Relaxed structures: Sr2GeS4

In Sr2GeS4, every S atom was replaced by O or Se. Each began in the structure of Sr2GeS4, and the atoms and the lattice relaxed within its symmetry.

Sr2GeS4 (P21/m), relaxed in vdW-DF2 (VASP):
{"group": "P2_1/m", "cell": {"a": 6.927, "b": 6.885, "c": 8.353, "beta": 107.85}, "sites": [["Ge", "2e", 0.2297, 0.25, 0.8021], ["S", "2e", 0.4072, 0.25, 0.08], ["S", "2e", 0.4218, 0.25, 0.624], ["S", "4f", 0.0092, 0.5029, 0.7424], ["Sr", "2e", 0.2235, 0.75, 0.0547], ["Sr", "2e", 0.2638, 0.75, 0.5655]]}

Sr2GeS4 (P21/m), relaxed in AM05 (SIESTA):
{"group": "P2_1/m", "cell": {"a": 6.741, "b": 6.666, "c": 8.255, "beta": 108.09}, "sites": [["Ge", "2e", 0.2276, 0.25, 0.8018], ["S", "2e", 0.4043, 0.25, 0.0797], ["S", "2e", 0.4186, 0.25, 0.623], ["S", "4f", 0.0035, 0.5071, 0.7411], ["Sr", "2e", 0.2264, 0.75, 0.0552], ["Sr", "2e", 0.259, 0.75, 0.5649]]}

Sr2GeO4 (P21/m), relaxed in vdW-DF2 (VASP):
{"group": "P2_1/m", "cell": {"a": 5.893, "b": 6.05, "c": 7.07, "beta": 109.28}, "sites": [["Ge", "2e", 0.2545, 0.25, 0.7997], ["O", "2e", 0.4233, 0.25, 0.0654], ["O", "2e", 0.4539, 0.25, 0.6524], ["O", "4f", 0.0453, 0.0189, 0.7436], ["Sr", "2e", 0.1818, 0.75, 0.0303], ["Sr", "2e", 0.2888, 0.75, 0.5694]]}

Sr2GeO4 (P21/m), relaxed in AM05 (SIESTA):
{"group": "P2_1/m", "cell": {"a": 5.772, "b": 5.856, "c": 6.962, "beta": 109.15}, "sites": [["Ge", "2e", 0.2539, 0.25, 0.8005], ["O", "2e", 0.4224, 0.25, 0.0665], ["O", "2e", 0.4522, 0.25, 0.651], ["O", "4f", 0.042, 0.0154, 0.7424], ["Sr", "2e", 0.1861, 0.75, 0.0336], ["Sr", "2e", 0.2855, 0.75, 0.5693]]}

Sr2GeSe4 (P21/m), unstable to distortion according to a learned potential, relaxed in vdW-DF2 (VASP):
{"group": "P2_1/m", "cell": {"a": 7.291, "b": 7.244, "c": 8.667, "beta": 107.47}, "sites": [["Ge", "2e", 0.2298, 0.25, 0.8055], ["Se", "2e", 0.4115, 0.25, 0.0917], ["Se", "2e", 0.4167, 0.25, 0.6132], ["Se", "4f", 0.0036, 0.5067, 0.7456], ["Sr", "2e", 0.2339, 0.75, 0.0594], ["Sr", "2e", 0.2502, 0.75, 0.561]]}

Sr2GeSe4 (P21/m), unstable to distortion according to a learned potential, relaxed in AM05 (SIESTA):
{"group": "P2_1/m", "cell": {"a": 7.059, "b": 7.012, "c": 8.513, "beta": 107.79}, "sites": [["Ge", "2e", 0.2286, 0.25, 0.8052], ["Se", "2e", 0.41, 0.25, 0.0914], ["Se", "2e", 0.4136, 0.25, 0.6124], ["Se", "4f", 0.0013, 0.0094, 0.2555], ["Sr", "2e", 0.2352, 0.75, 0.0594], ["Sr", "2e", 0.2461, 0.75, 0.5607]]}

Sr2GeSe4 (P21/m), held on the lattice of Sr2GeS4, relaxed in r2SCAN (our DFT code):
{"group": "P2_1/m", "cell": {"a": 6.737, "b": 6.725, "c": 8.247, "beta": 108.09}, "sites": [["Ge", "2e", 0.221, 0.25, 0.8014], ["Se", "2e", 0.4025, 0.25, 0.0916], ["Se", "2e", 0.4098, 0.25, 0.6088], ["Se", "4f", 0.0111, 0.0134, 0.2601], ["Sr", "2e", 0.2315, 0.75, 0.0579], ["Sr", "2e", 0.2576, 0.75, 0.5652]]}

Sr2GeSe4 (P21/m), held on the lattice of Sr2GeS4, relaxed in PBEsol (our DFT code):
{"group": "P2_1/m", "cell": {"a": 6.66, "b": 6.609, "c": 8.155, "beta": 108.18}, "sites": [["Ge", "2e", 0.2207, 0.25, 0.8023], ["Se", "2e", 0.4042, 0.25, 0.097], ["Se", "2e", 0.4068, 0.25, 0.6032], ["Se", "4f", 0.0165, 0.0172, 0.2597], ["Sr", "2e", 0.2348, 0.75, 0.0594], ["Sr", "2e", 0.2526, 0.75, 0.5637]]}

Sr2GeSe4 (P21/m), held on the lattice of Sr2GeS4, relaxed in vdW-DF2 (VASP):
{"group": "P2_1/m", "cell": {"a": 6.927, "b": 6.885, "c": 8.353, "beta": 107.85}, "sites": [["Ge", "2e", 0.2228, 0.25, 0.8039], ["Se", "2e", 0.4076, 0.25, 0.0993], ["Se", "2e", 0.4081, 0.25, 0.6028], ["Se", "4f", 0.0115, 0.0142, 0.2571], ["Sr", "2e", 0.2376, 0.75, 0.0609], ["Sr", "2e", 0.2521, 0.75, 0.5622]]}

Sr2GeSe4 (P21/m), held on the lattice of Sr2GeS4, relaxed in AM05 (SIESTA):
{"group": "P2_1/m", "cell": {"a": 6.741, "b": 6.664, "c": 8.256, "beta": 108.1}, "sites": [["Ge", "2e", 0.2234, 0.25, 0.8038], ["Se", "2e", 0.4068, 0.25, 0.0985], ["Se", "2e", 0.4081, 0.25, 0.6033], ["Se", "4f", 0.0161, 0.0166, 0.2585], ["Sr", "2e", 0.2363, 0.75, 0.0598], ["Sr", "2e", 0.249, 0.75, 0.5626]]}
